Relaxed structures from a DFT study of interstitial Si in CaF2 (Fm-3m)

They can include metastable forms and reference structures, such as a clean host or a free molecule. Learned potentials proposed many of the starting structures, and made any amorphous part.

A periodic cell (Ca20F40Si, charge +2), relaxed in r2SCAN:
61
Lattice="-2.7192 5.4383 8.1575 8.1575 5.4383 2.7192 -8.1575 5.4383 -2.7192" pbc="T T T"
F -6.602 6.908 -1.531
F -4.003 4.102 -1.241
Ca -2.676 2.684 0.044
Ca -0.192 10.693 0.01
Ca -0.081 5.542 0.05
Ca -2.771 8.167 0.057
Ca -5.467 5.262 0.19
F -4.114 6.745 1.277
F -6.837 6.763 1.255
F -4.075 4.02 1.438
F -1.381 4.081 1.359
F 1.268 4.23 1.436
F -1.41 6.815 1.435
F 1.359 6.873 1.421
F -4.122 9.524 1.384
F -1.444 9.458 1.407
F 4.102 4.211 1.451
F 1.232 9.552 1.486
Ca -0.055 2.725 2.71
Ca -2.743 5.42 2.738
Ca -5.437 8.124 2.679
Ca -2.74 10.857 2.742
Ca 2.724 5.542 2.801
Ca -0.046 8.13 2.804
F -1.41 4.017 4.032
F 1.361 4.014 4.022
F -4.074 6.81 4.048
F -9.635 9.541 3.997
F -6.724 9.551 4.004
F 6.882 6.739 4.087
F 4.112 6.816 4.131
F -4.041 9.457 4.077
F -1.363 9.521 4.105
F -4.21 12.18 4.112
F -1.435 12.249 4.075
F -1.369 6.742 4.2
F 1.351 6.765 4.233
F 1.318 9.456 4.183
Ca -0.02 5.257 5.282
Ca -2.713 8.163 5.426
Ca -0.048 10.972 5.404
Ca -2.802 13.561 5.434
Ca 2.732 8.168 5.487
Ca -5.288 10.699 5.473
Si -8.175 11.469 5.453
F -7.001 12.31 6.607
F -3.975 6.761 6.803
F -4.02 9.453 6.843
F 4.056 9.521 6.837
F -1.43 9.648 6.761
F 1.395 9.634 6.781
F -4.224 12.205 6.836
F -1.416 12.299 6.84
F 1.32 12.298 6.783
F -1.19 6.869 7.024
F 1.11 6.865 7.017
Ca -0.036 8.815 8.195
Ca 2.752 10.97 8.151
Ca -0.019 13.67 8.178
F 3.977 9.452 9.512
F 1.376 12.297 9.519

A periodic cell (Ca20F40Si, charge +4), relaxed in r2SCAN:
61
Lattice="-2.7192 5.4383 8.1575 8.1575 5.4383 2.7192 -8.1575 5.4383 -2.7192" pbc="T T T"
F -4.081 4.022 -1.343
F -6.79 5.009 -1.317
Si -6.802 6.686 -1.302
F -5.103 6.724 -1.275
Ca -2.62 2.668 -0.097
Ca -2.759 8.076 0.135
Ca -5.153 4.96 0.32
F -6.841 6.658 0.413
F -0.359 1.235 1.393
F -1.262 4.022 1.389
F 4.187 3.963 1.435
F -4.143 6.648 1.36
F 1.318 7.626 1.374
F -4.101 9.453 1.375
F -1.374 9.456 1.374
F 1.317 2.915 1.469
F -3.843 3.814 1.522
F -1.38 6.715 1.506
Ca 2.873 5.48 2.685
Ca -5.406 8.161 2.695
Ca -2.742 5.423 2.848
Ca -2.785 10.736 2.763
Ca -0.113 8.032 2.92
Ca -0.325 2.972 3.053
F 1.33 4.014 4.049
F 4.383 6.691 4.001
F -1.415 12.195 3.991
F 1.45 6.676 4.109
F -4.125 6.781 4.069
F -9.489 9.429 4.134
F -6.774 9.444 4.065
F 1.343 9.419 4.07
F -4.133 9.45 4.071
F -1.459 9.454 4.059
F -4.134 12.094 4.071
F -1.513 4.174 4.321
F -1.351 6.755 4.419
Ca -2.847 8.151 5.41
Ca -5.476 10.751 5.395
Ca -0.155 10.76 5.384
Ca -2.859 13.446 5.411
Ca 0.101 5.376 5.533
Ca 2.763 8.019 5.481
F 1.283 12.202 6.392
F 1.469 9.62 6.611
F -1.418 9.327 6.67
F -1.506 12.146 6.676
F -3.964 6.649 6.825
F 4.057 9.435 6.798
F -4.093 9.479 6.78
F 1.284 6.843 6.929
F -4.384 12.12 6.86
F -1.339 6.714 7.879
Ca -2.963 15.849 7.893
Ca 0.19 8.611 7.99
Ca 0.069 13.373 7.977
Ca 2.739 10.836 8.075
Ca -2.789 10.903 8.112
F -0.673 10.633 8.791
F 3.926 9.262 9.393
F 1.5 12.231 9.399

A periodic cell (Ca20F40Si), relaxed in r2SCAN:
61
Lattice="-2.7192 5.4383 8.1575 8.1575 5.4383 2.7192 -8.1575 5.4383 -2.7192" pbc="T T T"
F -4.087 6.792 -1.36
F -4.056 4.106 -1.347
F -6.672 6.901 -1.201
Si 0.023 1.518 0.05
Ca -2.714 2.823 0.023
Ca 0.021 5.379 0.024
Ca -2.811 8.081 0.007
Ca 0.019 9.728 0.01
Ca -5.423 5.434 0.058
F -4.084 4.104 1.382
F 4.098 4.106 1.384
F -1.396 4.174 1.433
F 1.434 4.171 1.445
F -6.779 6.837 1.399
F -4.087 6.793 1.38
F -1.344 6.809 1.362
F 1.359 6.806 1.382
F 4.093 6.79 1.4
F -4.093 9.519 1.364
F -1.498 9.364 1.514
F 1.512 9.361 1.538
Ca -5.413 8.174 2.741
Ca -2.73 10.871 2.739
Ca 0.029 2.835 2.772
Ca -2.716 5.476 2.752
Ca 2.76 5.479 2.756
Ca 0.006 8.082 2.85
F -9.33 9.364 3.96
F -1.346 4.107 4.1
F 1.391 4.112 4.128
F -4.052 6.829 4.065
F -1.357 6.783 4.104
F 1.391 6.798 4.125
F 4.089 6.828 4.097
F -6.734 9.517 4.117
F -4.06 9.542 4.078
F -1.333 9.539 4.106
F 1.365 9.521 4.135
F -4.056 12.229 4.07
F -1.316 12.23 4.087
F 6.698 6.91 4.237
Ca -2.687 13.519 5.349
Ca -5.433 10.914 5.446
Ca 0.036 10.916 5.438
Ca 0.065 5.44 5.466
Ca 2.747 8.174 5.456
Ca -2.703 8.252 5.455
F -4.237 6.934 6.647
F -1.153 6.932 6.665
F 1.425 6.832 6.823
F 1.405 9.543 6.806
F 4.116 9.517 6.779
F -4.104 9.621 6.763
F -1.279 9.624 6.775
F -4.05 12.248 6.816
F -1.341 12.25 6.832
F 1.406 12.233 6.809
Ca 2.74 10.876 8.135
Ca 0.041 8.264 8.165
Ca 0.128 13.522 8.187
F 3.959 9.36 9.368

A periodic cell (Ca20F40Si, charge -2), relaxed in r2SCAN:
61
Lattice="-2.7192 5.4383 8.1575 8.1575 5.4383 2.7192 -8.1575 5.4383 -2.7192" pbc="T T T"
F -4.097 4.069 -1.32
Ca -5.595 5.53 -0.152
Ca -2.846 8.05 0.016
Ca -0.27 10.336 0.011
Ca -2.708 2.632 0.059
Ca -0.069 5.296 0.134
Si 0.66 1.837 0.531
F -4.228 4.113 1.298
F -4.192 6.773 1.325
F 1.349 6.906 1.253
F -1.46 6.648 1.367
F -6.858 6.841 1.447
F 1.277 9.398 1.393
F -4.163 9.454 1.371
F -1.636 3.956 1.532
F -1.473 9.162 1.501
F 2.004 2.358 1.865
F 0.908 4.66 1.958
Ca -2.758 10.812 2.646
Ca -2.864 5.41 2.725
Ca 2.772 5.481 2.76
Ca -0.041 8.047 2.842
Ca -5.468 8.144 2.787
Ca -0.007 2.949 2.976
F 5.846 5.825 3.135
F -1.414 12.28 3.905
F -1.53 6.726 4.049
F -4.174 6.761 4.022
F 1.38 6.759 4.024
F 1.301 9.574 4.007
F -4.036 9.439 4.112
F -9.579 9.547 4.051
F -1.407 9.616 4.081
F -4.018 12.131 4.11
F -1.424 4.168 4.219
F 3.974 6.896 4.208
F -6.812 9.528 4.186
F 1.374 4.153 4.375
Ca 2.614 8.216 5.377
Ca -0.009 10.914 5.402
Ca -2.748 13.518 5.377
Ca -0.008 5.57 5.549
Ca -5.368 10.784 5.474
Ca -2.481 8.223 5.601
F -0.203 7.907 5.718
F -3.662 6.531 6.552
F 1.521 9.709 6.728
F -6.678 12.185 6.718
F -1.309 12.386 6.655
F 1.611 6.712 6.822
F -4.104 9.397 6.825
F 4.068 9.434 6.771
F -1.25 9.862 6.934
F -4.013 12.107 6.856
F 1.337 12.275 6.859
Ca 0.302 8.24 7.927
Ca 2.773 10.936 8.202
Ca -0.028 13.625 8.152
F 3.893 9.235 9.391
F 1.296 9.594 9.475
F 1.381 12.296 9.505

A periodic cell (Ca20F40Si, charge -4), relaxed in r2SCAN:
61
Lattice="-2.7192 5.4383 8.1575 8.1575 5.4383 2.7192 -8.1575 5.4383 -2.7192" pbc="T T T"
F -6.769 6.802 -1.425
Ca -5.38 5.349 -0.117
Ca -2.728 2.716 -0.012
Ca -2.717 8.157 -0.003
Ca -0.064 5.341 0.116
F -6.568 6.542 1.113
F -4.036 9.51 1.249
F -4.107 4.06 1.341
F -1.474 4.069 1.303
F 1.386 4.075 1.297
F -4.041 6.804 1.251
F -1.37 6.815 1.38
F 1.324 6.797 1.432
F -1.368 9.497 1.38
F 1.324 9.516 1.44
Ca 2.775 5.526 2.604
Ca -2.835 5.53 2.652
Si -8.175 8.154 2.723
Ca -5.566 8.157 2.709
Ca -2.838 10.781 2.653
Ca -0.016 2.718 2.837
Ca 8.093 5.534 2.836
Ca 0.023 8.155 2.768
F -1.586 4.331 3.812
F 1.603 4.319 3.839
F -1.609 11.984 3.83
F 6.686 6.804 4.031
F -1.352 6.855 4.046
F -1.357 9.459 4.042
F -4.148 12.235 4.043
F -3.994 6.796 4.108
F 4.051 6.816 4.063
F 1.396 6.851 4.081
F -4.003 9.512 4.108
F 1.393 9.455 4.085
F -6.528 9.782 4.274
F -9.732 9.775 4.357
Ca 0.002 5.354 5.44
Ca -2.671 8.155 5.412
Ca 0 10.959 5.434
Ca -2.618 13.591 5.444
Ca 2.672 8.157 5.461
Ca -5.324 10.966 5.495
F -4.061 6.814 6.803
F -1.398 6.857 6.798
F 1.358 6.866 6.837
F -6.702 9.512 6.818
F -4.059 9.498 6.799
F -1.395 9.455 6.798
F 1.361 9.467 6.836
F 4.019 9.514 6.763
F -6.788 12.252 6.773
F -4.114 12.239 6.899
F 1.645 12.001 7.008
F -1.585 11.973 7.059
Ca -0.002 13.595 8.047
Ca -0.026 8.159 8.112
Ca 2.834 10.784 8.212
F 1.37 9.498 9.492
F 1.453 12.236 9.542
F 4.047 9.512 9.615

A periodic cell (Ca20F40Si, charge -3, atomic moments summing to 0.4 μB), relaxed in r2SCAN:
61
Lattice="-2.7192 5.4383 8.1575 8.1575 5.4383 2.7192 -8.1575 5.4383 -2.7192" pbc="T T T"
F -4.113 4.071 -1.316
Ca -5.592 5.587 -0.163
F -5.687 8.353 -0.231
Ca -2.751 2.528 -0.02
Ca -2.884 8.078 0.017
Ca -0.271 10.39 -0.007
Ca -0.173 5.171 0.203
Si 0.66 1.904 0.459
F 1.175 6.906 0.974
F -4.24 4.079 1.288
F -1.545 6.614 1.34
F -4.157 6.707 1.331
F 3.912 6.795 1.395
F 1.301 9.422 1.378
F -1.683 3.803 1.529
F -6.824 6.775 1.48
F -1.42 9.13 1.458
F -4.066 9.439 1.48
F 0.553 4.981 2.286
Ca -2.823 5.335 2.714
Ca -0.027 7.932 2.74
Ca -2.741 10.796 2.669
Ca 2.738 5.263 2.811
Ca -5.421 8.108 2.765
Ca 0.135 2.927 2.999
F 5.829 5.758 3.161
F -1.378 12.251 3.799
F 1.291 9.534 3.936
F -4.111 6.701 3.972
F 1.418 6.771 3.999
F -1.401 9.537 4.027
F -9.582 9.608 4.044
F -1.507 6.696 4.069
F -3.988 12.098 4.132
F -1.405 4.119 4.213
F 3.967 6.82 4.23
F -4.035 9.4 4.159
F -6.805 9.545 4.219
F 1.401 4.183 4.499
Ca 2.604 8.206 5.333
Ca -0.02 10.849 5.333
Ca -2.713 13.509 5.362
Ca -0.015 5.592 5.542
Ca -5.351 10.775 5.479
Ca -2.507 8.21 5.625
F -0.199 7.942 5.751
F -1.08 12.515 6.431
F -4.041 6.761 6.517
F 1.482 9.699 6.676
F -6.681 12.182 6.705
F 1.628 6.72 6.819
F -4.162 9.414 6.849
F 4.049 9.393 6.76
F -1.402 9.971 6.826
F -3.956 12.105 6.85
F 1.42 12.29 6.887
Ca 0.337 8.233 7.994
Ca 2.738 10.917 8.125
Ca -0.022 13.628 8.126
F 3.938 9.256 9.368
F 1.419 9.637 9.404

A periodic cell (Ca20F40Si, charge -1, atomic moments summing to 0.4 μB), relaxed in r2SCAN:
61
Lattice="-2.7192 5.4383 8.1575 8.1575 5.4383 2.7192 -8.1575 5.4383 -2.7192" pbc="T T T"
F -4.071 4.048 -1.304
F -6.379 7.373 -1.012
Ca -2.667 2.594 0.041
Ca -5.443 5.43 0.005
Ca -2.851 8.07 0.034
Ca -0.361 10.301 -0.04
Ca -0.033 5.441 0.103
Si 0.481 1.827 0.393
F -4.134 4.08 1.342
F 4.024 4.099 1.352
F -1.443 6.689 1.375
F -6.851 6.841 1.44
F -4.173 6.773 1.376
F 1.31 6.956 1.361
F -4.182 9.434 1.406
F 1.288 9.599 1.389
F -1.492 4.021 1.495
F -1.447 9.184 1.531
F 1.266 4.378 1.595
Ca -2.785 10.813 2.642
Ca -2.818 5.42 2.734
Ca 2.826 5.497 2.77
Ca -5.481 8.16 2.806
Ca 0.026 2.969 2.949
Ca -0.028 8.097 2.912
F 5.72 5.689 3.049
F -1.388 12.297 3.883
F -1.505 6.723 4.041
F -4.153 6.786 4.055
F 1.411 6.76 4.05
F -4.052 9.464 4.124
F -9.589 9.57 4.06
F 1.355 9.568 4.059
F -1.396 9.654 4.077
F -4.037 12.151 4.107
F -1.384 4.159 4.206
F 4.019 6.918 4.223
F -6.835 9.547 4.166
F 1.372 4.181 4.274
Ca 2.649 8.187 5.448
Ca -0.013 10.913 5.434
Ca -2.738 13.521 5.351
Ca 0.009 5.589 5.531
Ca -2.528 8.235 5.505
Ca -5.373 10.797 5.503
F -0.227 7.907 5.721
F -3.809 6.673 6.616
F -1.361 12.366 6.736
F 4.086 9.471 6.776
F 1.501 9.7 6.762
F -6.728 12.169 6.782
F -4.044 12.15 6.845
F 1.559 6.734 6.897
F -4.056 9.429 6.86
F -1.309 9.81 6.922
F 1.306 12.29 6.855
Ca 0.246 8.286 7.958
Ca 2.737 10.946 8.21
Ca -0.036 13.651 8.18
F 3.887 9.234 9.343
F 1.337 12.302 9.494

A periodic cell (Ca20F40Si, charge +1, atomic moments summing to 0.6 μB), relaxed in r2SCAN:
61
Lattice="-2.7192 5.4383 8.1575 8.1575 5.4383 2.7192 -8.1575 5.4383 -2.7192" pbc="T T T"
F -4.077 6.79 -1.352
F -4.027 4.052 -1.271
F -6.849 6.831 -1.339
Ca -2.708 2.688 0.036
Ca -0.094 5.531 0.035
Ca -0.113 10.764 0.029
Ca -5.469 5.329 0.111
Ca -2.746 8.169 0.06
F -6.825 6.783 1.33
F -4.109 6.762 1.341
F -4.094 4.045 1.412
F -1.403 4.081 1.36
F -1.409 6.812 1.406
F 1.348 6.841 1.395
F 4.068 6.827 1.377
F -4.119 9.521 1.398
F -1.414 9.484 1.402
F 1.216 4.243 1.487
F 4.13 4.215 1.491
F 1.27 9.498 1.45
Ca -0.071 2.717 2.732
Ca -2.751 5.42 2.732
Ca -5.447 8.12 2.703
Ca -2.741 10.858 2.742
Ca 2.705 5.534 2.82
Ca -0.034 8.134 2.777
F -9.604 9.485 4.027
F -6.747 9.48 4.028
F -1.417 4.03 4.053
F 1.353 4.029 4.058
F -1.377 6.748 4.109
F -4.079 6.799 4.074
F 4.078 6.813 4.134
F 6.79 6.756 4.095
F -4.054 9.466 4.079
F -1.362 9.515 4.095
F 1.328 9.483 4.145
F -4.136 12.192 4.108
F -1.413 12.238 4.084
F 1.329 6.788 4.169
Ca -0.032 5.289 5.325
Ca -2.724 8.152 5.418
Ca -0.03 10.955 5.402
Si -8.133 11.724 5.409
Ca -2.78 13.563 5.45
Ca 2.731 8.167 5.471
Ca -5.33 10.73 5.465
F -1.463 9.644 6.735
F 1.352 6.739 6.824
F -4.032 6.785 6.822
F -1.345 6.777 6.768
F -4.05 9.468 6.836
F 4.059 9.515 6.837
F 1.41 9.616 6.77
F -4.153 12.223 6.817
F -1.389 12.264 6.833
F 1.332 12.252 6.815
Ca -0.058 8.927 8.226
Ca 2.764 10.955 8.177
Ca -0.019 13.672 8.18
F 4.022 9.482 9.532

A periodic cell (Ca20F40Si, charge +3, atomic moments summing to 0.6 μB), relaxed in r2SCAN:
61
Lattice="-2.7192 5.4383 8.1575 8.1575 5.4383 2.7192 -8.1575 5.4383 -2.7192" pbc="T T T"
F -6.704 4.87 -1.574
Si -6.723 6.606 -1.463
F -4.959 6.693 -1.497
F -4.127 4.094 -1.269
Ca -2.667 2.722 -0.061
Ca -2.771 8.079 0.104
Ca -5.316 5.154 0.391
F -0.339 1.174 1.289
F 1.362 2.86 1.355
F -1.219 3.943 1.414
F 4.178 3.998 1.431
F -6.847 6.747 1.425
F -4.044 6.69 1.358
F -4.127 9.45 1.359
F -1.377 9.438 1.357
F -3.904 3.9 1.482
F -1.321 6.69 1.464
F 1.44 7.453 1.565
Ca 2.812 5.537 2.668
Ca -5.476 8.111 2.694
Ca -2.685 5.373 2.812
Ca -2.834 10.709 2.769
Ca -0.14 8.032 2.921
Ca -0.149 2.79 3.074
F 1.367 4.102 4.007
F 4.352 6.724 4.042
F -4.091 6.76 4.027
F 1.286 9.381 4.05
F -1.492 12.156 3.966
F 1.41 6.699 4.143
F -9.549 9.415 4.06
F -4.197 9.45 4.077
F -6.837 9.465 4.076
F -1.463 9.47 4.062
F -4.176 12.094 4.076
F -1.433 4.094 4.244
F -1.386 6.739 4.399
Ca 2.776 8.04 5.43
Ca -2.877 8.174 5.378
Ca -5.534 10.778 5.411
Ca -0.096 10.857 5.398
Ca -2.845 13.436 5.377
Ca 0.081 5.369 5.486
F 1.522 9.648 6.548
F -1.421 9.338 6.637
F -1.498 12.189 6.713
F 1.318 12.211 6.742
F -3.996 6.687 6.791
F 4.089 9.447 6.785
F -4.118 9.481 6.781
F 1.28 6.865 6.856
F -4.368 12.108 6.859
F -1.32 6.687 7.737
Ca -3.032 15.854 7.828
Ca 0.233 8.637 7.929
Ca -2.771 10.854 8.091
Ca 2.704 10.889 8.064
Ca 0.039 13.462 8.09
F -0.655 10.599 8.744
F 3.877 9.235 9.336
F 1.497 12.261 9.478

A periodic cell (Ca20F40Si, charge +4), relaxed in r2SCAN:
61
Lattice="-2.7192 5.4383 8.1575 8.1575 5.4383 2.7192 -8.1575 5.4383 -2.7192" pbc="T T T"
F -4.061 4.396 -1.352
F -4.356 7.023 -1.422
F -7.197 6.548 -1.094
Ca -3.14 8.364 -0.124
Ca -0.026 8.556 -0.005
Ca -2.787 3.185 0.055
Ca -5.465 5.578 0.072
Si 0.002 1.348 0.27
F -0.554 10.682 0.356
F 0.507 3.036 0.457
F -1.308 1.792 1.318
F 3.66 4.366 1.337
F -3.939 9.871 1.331
F -4.058 4.401 1.419
F -1.34 4.559 1.414
F -4.117 7.023 1.366
F -6.784 7.125 1.359
F 1.027 6.612 1.462
F 1.488 9.22 1.505
F -1.533 8.02 1.553
Ca -5.385 8.425 2.69
Ca -2.712 5.839 2.76
Ca 2.84 5.87 2.829
Ca -2.769 11.197 2.777
Ca -0.005 3.072 2.89
Ca 0.114 8.293 3.097
F 1.461 4.375 3.931
F -1.331 9.847 3.911
F -9.425 9.51 4.018
F -4.085 9.861 4.018
F -1.345 12.539 4.04
F -1.317 4.418 4.06
F -6.745 7.021 4.054
F 4.201 7.173 4.144
F -6.701 9.757 4.052
F 1.491 7.015 4.229
F -4.087 7.112 4.187
F 1.385 9.782 4.195
F -4.084 12.526 4.176
F -1.313 7.05 4.355
Ca -2.746 8.562 5.245
Ca -2.688 13.932 5.2
Ca 0.05 11.193 5.414
Ca 0.068 5.579 5.489
Ca 2.791 8.463 5.503
Ca -5.454 11.166 5.455
F -1.253 9.669 6.606
F -4.116 9.683 6.689
F 1.347 7.028 6.777
F 1.437 9.79 6.818
F 4.147 9.878 6.759
F -1.461 12.448 6.913
F -3.705 7.154 7.104
F -4.161 12.341 7.187
F -1.411 6.604 7.384
Ca 0.126 8.413 7.949
Ca -2.68 10.805 7.991
Ca 2.729 11.079 8.148
Ca 0.301 13.832 8.126
F 3.827 9.39 9.356
F 1.544 12.52 9.56

A periodic cell (Ca20F40Si, charge +4), relaxed in HSE06:
61
Lattice="-2.7192 5.4383 8.1575 8.1575 5.4383 2.7192 -8.1575 5.4383 -2.7192" pbc="T T T"
F -4.075 4.033 -1.338
F -6.791 5.016 -1.315
Si -6.804 6.685 -1.299
F -5.115 6.723 -1.273
Ca -2.63 2.669 -0.11
Ca -2.752 8.081 0.143
Ca -5.154 4.965 0.322
F -6.843 6.656 0.406
F -0.35 1.234 1.395
F -1.266 4.017 1.383
F 4.188 3.954 1.435
F -4.139 6.648 1.361
F 1.331 7.641 1.38
F -4.105 9.45 1.376
F -1.377 9.461 1.366
F 1.316 2.904 1.472
F -3.85 3.808 1.521
F -1.372 6.712 1.518
Ca 2.881 5.483 2.684
Ca -5.4 8.167 2.701
Ca -2.74 5.423 2.844
Ca -2.787 10.73 2.764
Ca -0.105 8.031 2.922
Ca -0.326 2.97 3.051
F 4.409 6.679 3.988
F -1.45 9.457 4.049
F -1.417 12.196 3.992
F 1.325 4.002 4.057
F 1.468 6.672 4.107
F -4.123 6.772 4.07
F -9.484 9.438 4.134
F -6.771 9.449 4.069
F -4.129 9.45 4.073
F 1.345 9.421 4.074
F -4.136 12.1 4.069
F -1.516 4.177 4.316
F -1.338 6.762 4.434
Ca -2.845 8.155 5.404
Ca -5.471 10.748 5.392
Ca -0.161 10.76 5.385
Ca -2.86 13.443 5.412
Ca 0.11 5.375 5.526
Ca 2.757 8.022 5.481
F 1.268 12.216 6.369
F 1.467 9.632 6.621
F -1.408 9.321 6.659
F -1.521 12.142 6.681
F -3.964 6.652 6.822
F 4.056 9.434 6.795
F -4.089 9.472 6.78
F 1.281 6.846 6.925
F -4.411 12.112 6.87
F -1.341 6.716 7.892
Ca -2.963 15.854 7.892
Ca 0.186 8.612 7.991
Ca 0.064 13.377 7.97
Ca 2.743 10.834 8.075
Ca -2.8 10.902 8.112
F -0.705 10.619 8.819
F 3.934 9.259 9.391
F 1.496 12.229 9.378

A periodic cell (Ca20F40Si, charge +3, net moment 1 μB), relaxed in HSE06:
61
Lattice="-2.7192 5.4383 8.1575 8.1575 5.4383 2.7192 -8.1575 5.4383 -2.7192" pbc="T T T"
F -6.697 4.879 -1.575
Si -6.719 6.604 -1.475
F -4.971 6.69 -1.505
F -4.117 4.097 -1.262
Ca -2.678 2.729 -0.063
Ca -2.768 8.083 0.108
Ca -5.31 5.159 0.397
F -0.32 1.164 1.291
F -4.039 6.69 1.348
F -1.382 9.437 1.337
F 1.362 2.854 1.355
F -1.227 3.93 1.411
F 4.178 3.989 1.426
F -4.124 9.444 1.374
F -3.918 3.902 1.484
F -1.315 6.681 1.484
F -6.854 6.751 1.46
F 1.423 7.477 1.542
Ca 2.821 5.528 2.671
Ca -5.476 8.108 2.696
Ca -2.682 5.365 2.813
Ca -2.836 10.708 2.77
Ca -0.132 8.033 2.923
Ca -0.149 2.788 3.068
F 1.361 4.098 4.006
F 4.369 6.717 4.041
F -4.089 6.756 4.024
F 1.294 9.383 4.042
F -1.495 12.162 3.96
F 1.434 6.697 4.136
F -9.553 9.418 4.054
F -4.191 9.446 4.086
F -6.831 9.473 4.072
F -1.464 9.47 4.051
F -4.177 12.096 4.08
F -1.425 4.095 4.229
F -1.372 6.745 4.407
Ca 2.775 8.039 5.439
Ca -2.866 8.168 5.384
Ca -5.536 10.78 5.412
Ca -0.099 10.861 5.392
Ca -2.845 13.443 5.372
Ca 0.091 5.371 5.476
F -1.411 9.339 6.626
F 1.515 9.656 6.562
F -1.518 12.176 6.707
F -4.003 6.682 6.785
F 1.283 6.87 6.841
F 4.091 9.445 6.784
F -4.115 9.473 6.779
F 1.312 12.218 6.766
F -4.394 12.1 6.869
F -1.322 6.691 7.73
Ca -3.025 15.865 7.823
Ca 0.225 8.639 7.932
Ca -2.784 10.85 8.097
Ca 2.712 10.895 8.064
Ca 0.032 13.474 8.085
F -0.687 10.591 8.777
F 3.892 9.235 9.338
F 1.487 12.259 9.483

A periodic cell (Ca20F40Si, charge +2), relaxed in HSE06:
61
Lattice="-2.7192 5.4383 8.1575 8.1575 5.4383 2.7192 -8.1575 5.4383 -2.7192" pbc="T T T"
F -6.604 6.906 -1.55
F -3.996 4.1 -1.234
Ca -2.675 2.689 0.035
Ca -0.202 10.691 0.014
Ca -0.084 5.541 0.056
Ca -2.776 8.164 0.066
Ca -5.469 5.255 0.198
F -6.852 6.751 1.247
F -4.122 6.743 1.278
F -4.085 4.025 1.449
F -1.389 4.08 1.358
F 1.278 4.226 1.417
F 4.087 4.213 1.444
F -1.403 6.811 1.442
F 1.364 6.872 1.43
F -4.124 9.519 1.39
F -1.453 9.46 1.397
F 1.226 9.549 1.489
Ca -0.066 2.726 2.705
Ca -2.743 5.422 2.739
Ca -5.448 8.128 2.676
Ca -2.742 10.859 2.741
Ca 2.73 5.542 2.806
Ca -0.036 8.13 2.807
F -1.4 4.02 4.029
F 1.34 4.015 4.02
F -4.08 6.81 4.039
F -9.644 9.54 3.993
F -6.715 9.545 3.997
F 6.881 6.741 4.081
F 4.119 6.813 4.123
F -4.031 9.459 4.085
F -1.359 9.518 4.095
F -4.209 12.18 4.12
F -1.445 12.248 4.08
F -1.363 6.74 4.202
F 1.369 6.752 4.238
F 1.335 9.457 4.182
Ca -0.017 5.249 5.275
Ca -2.707 8.162 5.415
Ca -0.055 10.976 5.399
Ca -2.808 13.565 5.447
Ca 2.743 8.169 5.493
Ca -5.276 10.688 5.472
Si -8.178 11.485 5.455
F -7.017 12.308 6.612
F -3.969 6.752 6.789
F -4.018 9.454 6.824
F 4.063 9.518 6.842
F 1.395 9.648 6.792
F -1.413 9.65 6.763
F -1.427 12.302 6.847
F 1.311 12.302 6.774
F -4.231 12.189 6.851
F -1.181 6.87 7.022
F 1.122 6.871 7.031
Ca 2.759 10.976 8.147
Ca -0.026 8.832 8.186
Ca -0.023 13.678 8.18
F 3.976 9.455 9.536
F 1.383 12.301 9.513

A periodic cell (Ca20F40Si, charge +1, net moment 1 μB), relaxed in HSE06:
61
Lattice="-2.7192 5.4383 8.1575 8.1575 5.4383 2.7192 -8.1575 5.4383 -2.7192" pbc="T T T"
F -4.064 6.779 -1.354
F -4.028 4.051 -1.273
F -6.87 6.825 -1.325
Ca -2.709 2.692 0.033
Ca -0.101 5.536 0.038
Ca -0.117 10.765 0.033
Ca -5.473 5.33 0.112
Ca -2.752 8.169 0.061
F -6.83 6.778 1.342
F -4.113 6.764 1.342
F -4.105 4.048 1.415
F -1.411 4.08 1.357
F -1.408 6.814 1.4
F 1.352 6.845 1.4
F 4.072 6.829 1.378
F -4.121 9.521 1.406
F -1.418 9.484 1.395
F 1.271 9.497 1.448
F 4.119 4.221 1.492
F 1.215 4.253 1.482
Ca -0.074 2.711 2.724
Ca -2.753 5.42 2.727
Ca -5.45 8.121 2.704
Ca -2.741 10.857 2.743
Ca 2.706 5.54 2.832
Ca -0.031 8.137 2.775
F -1.413 4.027 4.047
F -9.602 9.481 4.026
F -6.746 9.473 4.031
F 1.343 4.027 4.059
F -1.376 6.745 4.094
F -4.079 6.799 4.074
F 4.073 6.816 4.133
F 6.775 6.755 4.093
F -4.048 9.465 4.089
F -1.358 9.511 4.09
F 1.336 9.484 4.145
F -4.131 12.192 4.11
F -1.411 12.235 4.087
F 1.333 6.784 4.168
Ca -0.037 5.282 5.311
Ca -2.714 8.149 5.415
Ca -0.032 10.954 5.397
Si -8.124 11.76 5.398
Ca 2.733 8.171 5.477
Ca -5.315 10.723 5.468
Ca -2.781 13.565 5.454
F -1.341 6.759 6.747
F -1.454 9.646 6.742
F 1.356 6.717 6.823
F -4.033 6.782 6.816
F -4.048 9.466 6.829
F 4.063 9.514 6.839
F 1.405 9.615 6.784
F -4.143 12.219 6.822
F 1.332 12.249 6.816
F -1.389 12.264 6.835
Ca -0.062 8.961 8.234
Ca 2.772 10.958 8.177
Ca -0.018 13.674 8.179
F 4.022 9.483 9.541
